Relaxed structures: CaGe2O5

The amount of Se in CaGe2O5 was varied, by putting it in place of one O atom (site 3 of 5) in cells of 48, 32 and 16 atoms. In each cell the atoms and the lattice relaxed.

CaGe2O5 (P-1), relaxed in r2SCAN+SOC (our DFT code):
{"group": "P-1", "cell": {"a": 5.422, "b": 5.536, "c": 6.881, "alpha": 105.19, "beta": 101.93, "gamma": 106.75}, "sites": [["Ca", "2i", 0.3388, 0.6808, 0.2306], ["Ge", "1a", 0, 0, 0], ["Ge", "1b", 0, 0, 0.5], ["Ge", "2i", 0.3113, 0.6807, 0.7419], ["O", "2i", 0.068, 0.9298, 0.2458], ["O", "2i", 0.0784, 0.685, 0.8847], ["O", "2i", 0.2599, 0.3571, 0.5811], ["O", "2i", 0.3001, 0.8867, 0.5889], ["O", "2i", 0.3779, 0.2345, 0.0654]]}

CaGe2O5 (P-1), relaxed in HISS (our DFT code):
{"group": "P-1", "cell": {"a": 5.423, "b": 5.488, "c": 6.865, "alpha": 104.72, "beta": 102.81, "gamma": 106.43}, "sites": [["Ca", "2i", 0.3331, 0.6782, 0.2391], ["Ge", "1a", 0, 0, 0], ["Ge", "1b", 0, 0, 0.5], ["Ge", "2i", 0.3129, 0.6825, 0.7457], ["O", "2i", 0.0666, 0.9337, 0.248], ["O", "2i", 0.0884, 0.6906, 0.8906], ["O", "2i", 0.2527, 0.3596, 0.5827], ["O", "2i", 0.3001, 0.8906, 0.5943], ["O", "2i", 0.3716, 0.2372, 0.0722]]}

CaGe2O5 (P-1), relaxed in LDA (CP2K):
{"group": "P-1", "cell": {"a": 5.353, "b": 5.482, "c": 6.779, "alpha": 105.31, "beta": 101.49, "gamma": 106.99}, "sites": [["Ca", "2i", 0.3421, 0.6804, 0.2272], ["Ge", "1a", 0, 0, 0], ["Ge", "1b", 0, 0, 0.5], ["Ge", "2i", 0.3108, 0.6796, 0.7398], ["O", "2i", 0.0682, 0.9256, 0.2444], ["O", "2i", 0.0751, 0.6825, 0.8822], ["O", "2i", 0.2628, 0.3575, 0.578], ["O", "2i", 0.3016, 0.8863, 0.5872], ["O", "2i", 0.3818, 0.2351, 0.0628]]}

Se substituting for O (site 3 of 5) in CaGe2O5 (P-1), 5% Se, relaxed in HSE06 (our DFT code):
32
Lattice="3.9359 5.4572 0.0545 3.1412 -3.1776 -6.5275 -3.9331 2.1666 -6.3244" pbc="T T T"
O 3.178 3.404 -11.249
O 1.723 1.428 -10.178
Ge 2.274 3.095 -9.664
Se -0.823 -0.059 -9.495
O 4.003 2.558 -8.986
Ge 4.181 1.089 -8.061
Ca 1.323 -0.912 -7.97
O 1.451 3.051 -8.021
Ca -0.198 4.696 -8.043
Ge -1.281 1.334 -7.802
O 2.75 0.819 -7.063
O 5.594 1.042 -7.032
O 1.216 6.279 -6.88
O 0.053 1.147 -6.685
Ge 1.565 2.253 -6.344
Ge -0.027 7.569 -6.261
O 1.887 -1.869 -5.931
O 3.037 3.386 -5.884
O -2.477 3.287 -5.781
O 0.39 3.647 -5.716
Ca 3.496 -0.08 -4.997
Ge -1.048 3.292 -4.768
Ge 4.44 3.341 -4.8
O 1.697 1.315 -4.739
Ca 1.958 5.289 -4.699
O 4.557 1.77 -3.996
O -0.861 1.826 -3.812
O 4.091 4.634 -3.668
Ge 0.828 1.212 -3.142
O 1.353 3.001 -2.7
O 2.442 0.674 -2.335
O -0.101 0.857 -1.603

Se substituting for O (site 3 of 5) in CaGe2O5 (P-1), 5% Se, relaxed in PBEsol (our DFT code):
32
Lattice="3.9236 5.4109 0.0505 3.1535 -3.1616 -6.534 -3.9427 2.1687 -6.3341" pbc="T T T"
O 3.183 3.362 -11.266
O 1.711 1.402 -10.148
Ge 2.269 3.09 -9.663
Se -0.82 -0.026 -9.548
O 4.021 2.575 -8.985
O -1.498 2.858 -8.648
Ge 4.181 1.071 -8.09
Ca -0.225 4.684 -8.068
Ca 1.302 -0.9 -7.987
O 1.42 3.054 -8.021
Ge -1.281 1.329 -7.807
O 2.736 0.794 -7.091
O 5.575 0.987 -7.009
O 1.192 6.209 -6.891
O 0.046 1.102 -6.668
Ge 1.565 2.233 -6.351
Ge -0.048 7.522 -6.276
O 1.908 -1.823 -5.943
O 3.043 3.395 -5.901
O -2.48 3.298 -5.809
O 0.392 3.643 -5.726
Ca 3.548 -0.078 -5.057
O 1.728 1.271 -4.754
Ge -1.05 3.27 -4.771
Ge 4.45 3.332 -4.8
Ca 1.936 5.236 -4.702
O 4.537 1.747 -3.993
O -0.89 1.785 -3.822
O 4.072 4.61 -3.628
Ge 0.818 1.162 -3.161
O 1.355 2.999 -2.771
O -0.13 0.864 -1.602

Se substituting for O (site 3 of 5) in CaGe2O5 (P-1), 5% Se, relaxed in r2SCAN (our DFT code):
32
Lattice="3.9158 5.4283 0.0668 3.1334 -3.1814 -6.524 -3.9496 2.1674 -6.3328" pbc="T T T"
O 3.146 3.371 -11.243
O 1.698 1.407 -10.163
Ge 2.244 3.08 -9.653
Se -0.838 -0.048 -9.501
O 3.982 2.545 -8.973
Ge 4.151 1.064 -8.061
Ca 1.281 -0.934 -7.962
O 1.403 3.028 -8.016
Ca -0.245 4.684 -8.046
Ge -1.3 1.33 -7.798
O 2.707 0.792 -7.077
O 5.539 1.007 -6.986
O 1.165 6.238 -6.881
O 0.01 1.129 -6.648
Ge 1.544 2.232 -6.342
Ge -0.064 7.54 -6.255
O 1.897 -1.855 -5.917
O 3.035 3.372 -5.905
O -2.477 3.283 -5.804
O 0.386 3.641 -5.709
Ca 3.515 -0.09 -5.024
Ge -1.058 3.281 -4.767
Ge 4.418 3.323 -4.787
O 1.699 1.296 -4.739
Ca 1.938 5.264 -4.7
O 4.531 1.751 -3.981
O -0.881 1.812 -3.808
O 4.057 4.609 -3.641
Ge 0.815 1.187 -3.146
O 1.35 2.992 -2.719
O 2.432 0.669 -2.327
O -0.119 0.85 -1.601

Se substituting for O (site 3 of 5) in CaGe2O5 (P-1), 5% Se, relaxed in r2SCAN+SOC (our DFT code):
32
Lattice="3.9157 5.433 0.0719 3.1318 -3.1892 -6.5267 -3.9491 2.163 -6.3313" pbc="T T T"
O 3.149 3.365 -11.237
O 1.699 1.396 -10.162
Ge 2.242 3.069 -9.652
Se -0.845 -0.056 -9.497
O 3.979 2.54 -8.969
Ge 4.15 1.061 -8.055
Ca -0.235 4.69 -8.05
Ca 1.278 -0.941 -7.964
O 1.399 3.019 -8.017
Ge -1.299 1.329 -7.797
O 2.705 0.784 -7.074
O 5.54 1.002 -6.986
O 1.168 6.241 -6.873
O 0.009 1.124 -6.645
Ge 1.542 2.228 -6.341
Ge -0.062 7.541 -6.248
O 1.894 -1.865 -5.921
O 3.034 3.364 -5.911
O -2.479 3.283 -5.801
O 0.387 3.639 -5.707
Ca 3.508 -0.099 -5.021
Ge -1.058 3.281 -4.767
Ge 4.413 3.313 -4.787
O 1.697 1.294 -4.734
Ca 1.944 5.264 -4.694
O 4.531 1.739 -3.985
O -0.879 1.812 -3.806
O 4.047 4.59 -3.636
Ge 0.819 1.204 -3.138
O 1.348 3 -2.714
O 2.433 0.676 -2.321
O -0.119 0.85 -1.602

Se substituting for O (site 3 of 5) in CaGe2O5 (P-1), 5% Se, relaxed in HISS (our DFT code):
32
Lattice="3.9061 5.4342 0.0649 3.1171 -3.1769 -6.4909 -3.9184 2.156 -6.2914" pbc="T T T"
O 3.138 3.387 -11.175
O 1.71 1.412 -10.133
Ge 2.243 3.066 -9.61
Se -0.83 -0.066 -9.429
O 3.957 2.529 -8.93
Ge 4.142 1.078 -8.004
O 1.434 3.017 -7.978
Ca -0.207 4.675 -7.989
Ca 1.301 -0.929 -7.922
Ge -1.284 1.327 -7.761
O 2.716 0.809 -7.023
O 5.542 1.041 -6.982
O 1.191 6.259 -6.836
O 0.032 1.153 -6.641
Ge 1.544 2.235 -6.308
Ge -0.041 7.537 -6.217
O 1.874 -1.881 -5.891
O 3.015 3.343 -5.859
O -2.467 3.26 -5.749
O 0.382 3.622 -5.678
Ca 3.461 -0.094 -4.964
Ge 4.397 3.309 -4.768
O 1.671 1.316 -4.702
Ge -1.05 3.277 -4.742
Ca 1.947 5.272 -4.667
O 4.53 1.75 -3.973
O -0.853 1.827 -3.788
O 4.052 4.587 -3.648
Ge 0.825 1.227 -3.112
O 1.331 2.988 -2.662
O 2.421 0.67 -2.314
O -0.096 0.841 -1.599

Se substituting for O (site 3 of 5) in CaGe2O5 (P-1), 5% Se, relaxed in LDA (CP2K):
32
Lattice="3.8472 5.348 0.0759 3.0771 -3.1454 -6.4316 -3.9278 2.1581 -6.274" pbc="T T T"
O 3.07 3.328 -11.102
O 1.61 1.399 -10.032
Ge 2.165 3.051 -9.524
Se -0.834 -0.037 -9.416
O 3.897 2.508 -8.862
Ge 4.057 1.043 -7.962
O 1.321 3.003 -7.908
Ca -0.317 4.635 -7.947
Ca 1.188 -0.941 -7.83
Ge -1.316 1.317 -7.721
O 2.615 0.766 -7.011
O 5.392 0.978 -6.846
O 1.087 6.146 -6.822
O -0.057 1.116 -6.538
Ge 1.492 2.203 -6.263
Ge -0.108 7.45 -6.189
O 3.004 3.334 -5.86
O 1.882 -1.812 -5.813
O -2.439 3.259 -5.774
O 0.375 3.613 -5.618
Ca 3.482 -0.091 -4.988
O 1.67 1.264 -4.689
Ge -1.064 3.25 -4.707
Ge 4.336 3.276 -4.705
Ca 1.904 5.211 -4.662
O 4.436 1.725 -3.903
O -0.897 1.802 -3.749
O 3.957 4.535 -3.56
Ge 0.789 1.163 -3.108
O 1.346 2.954 -2.692
O 2.394 0.643 -2.307
O -0.146 0.849 -1.578

Se substituting for O (site 3 of 5) in CaGe2O5 (P-1), 10% Se, relaxed in HSE06 (our DFT code):
16
Lattice="5.5029 0.0363 -0.0717 -1.5877 5.546 0.177 -1.5604 -2.2165 6.4555" pbc="T T T"
Ge 3.876 5.543 0.164
O 4.272 1.424 0.54
O 1.447 1.144 0.564
Ge 2.883 1.128 1.604
Ca 0.419 3.215 1.566
O -1.475 4.532 1.807
O 3.014 -0.413 2.476
O 2.56 2.532 2.667
Ge 3.084 4.234 3.286
Se -0.041 1.039 3.424
O -0.769 3.91 4.257
O 3.775 -1.447 4.729
Ca 2.234 0.188 4.873
Ge -0.521 2.413 5.121
O -1.992 1.941 5.996
O 0.769 2.235 6.29

Se substituting for O (site 3 of 5) in CaGe2O5 (P-1), 10% Se, relaxed in PBEsol (our DFT code):
16
Lattice="5.5 0.0268 -0.0659 -1.5963 5.5231 0.1677 -1.5487 -2.213 6.4688" pbc="T T T"
Ge 3.87 5.506 0.161
O 1.456 1.157 0.549
O 4.279 1.431 0.54
Ca 0.446 3.2 1.522
Ge 2.89 1.116 1.619
O -1.454 4.489 1.799
O 2.992 -0.439 2.493
O 2.53 2.504 2.709
Ge 3.078 4.215 3.301
Se -0.032 1.039 3.383
O -0.761 3.922 4.284
O 3.75 -1.444 4.753
Ca 2.214 0.187 4.892
Ge -0.508 2.394 5.116
O -1.994 1.903 5.986
O 0.764 2.171 6.325

Se substituting for O (site 3 of 5) in CaGe2O5 (P-1), 10% Se, relaxed in r2SCAN (our DFT code):
16
Lattice="5.5006 0.0222 -0.0633 -1.6008 5.5398 0.1815 -1.5443 -2.2004 6.4541" pbc="T T T"
Ge 3.861 5.52 0.177
O 1.454 1.148 0.549
O 4.28 1.422 0.548
Ge 2.883 1.123 1.607
Ca 0.429 3.211 1.555
O -1.472 4.524 1.812
O 3.008 -0.421 2.482
O 2.553 2.518 2.684
Ge 3.079 4.223 3.301
Se -0.039 1.048 3.429
O -0.767 3.919 4.27
O 3.767 -1.459 4.734
Ca 2.238 0.195 4.873
Ge -0.516 2.418 5.13
O -1.998 1.943 5.993
O 0.756 2.225 6.326

Se substituting for O (site 3 of 5) in CaGe2O5 (P-1), 10% Se, relaxed in r2SCAN+SOC (our DFT code):
16
Lattice="5.5006 0.0222 -0.0633 -1.6009 5.5398 0.1816 -1.5443 -2.2004 6.4541" pbc="T T T"
Ge 3.861 5.52 0.177
O 1.454 1.148 0.549
O 4.28 1.422 0.548
Ge 2.883 1.123 1.606
Ca 0.429 3.211 1.555
O -1.472 4.524 1.812
O 3.008 -0.421 2.482
O 2.553 2.518 2.684
Ge 3.079 4.223 3.301
Se -0.039 1.048 3.429
O -0.767 3.919 4.27
O 3.767 -1.459 4.734
Ca 2.238 0.194 4.873
Ge -0.516 2.418 5.13
O -1.998 1.943 5.993
O 0.755 2.225 6.326

Se substituting for O (site 3 of 5) in CaGe2O5 (P-1), 10% Se, relaxed in HISS (our DFT code):
16
Lattice="5.4664 0.0235 -0.0645 -1.5897 5.5285 0.1783 -1.537 -2.1995 6.4146" pbc="T T T"
Ge 3.836 5.514 0.172
O 1.445 1.121 0.556
O 4.253 1.407 0.554
Ge 2.863 1.116 1.595
Ca 0.408 3.206 1.558
O -1.48 4.534 1.801
O 3.008 -0.409 2.466
O 2.557 2.521 2.637
Ge 3.057 4.207 3.271
Se -0.029 1.039 3.424
O -0.776 3.889 4.229
O 3.764 -1.462 4.7
Ca 2.23 0.172 4.847
Ge -0.523 2.409 5.094
O -1.99 1.948 5.954
O 0.742 2.259 6.274

Se substituting for O (site 3 of 5) in CaGe2O5 (P-1), 10% Se, relaxed in LDA (CP2K):
16
Lattice="5.4398 0.0164 -0.0502 -1.5884 5.4608 0.1661 -1.5104 -2.1783 6.3831" pbc="T T T"
Ge 3.817 5.434 0.171
O 1.458 1.143 0.535
O 4.242 1.407 0.562
Ca 0.442 3.162 1.511
Ge 2.857 1.104 1.605
O -1.447 4.445 1.771
O 2.964 -0.424 2.473
O 2.509 2.469 2.685
Ge 3.046 4.163 3.274
Se -0.015 1.022 3.352
O -0.744 3.858 4.215
O 3.72 -1.433 4.704
Ca 2.185 0.191 4.848
Ge -0.493 2.367 5.053
O -1.962 1.895 5.902
O 0.753 2.153 6.252
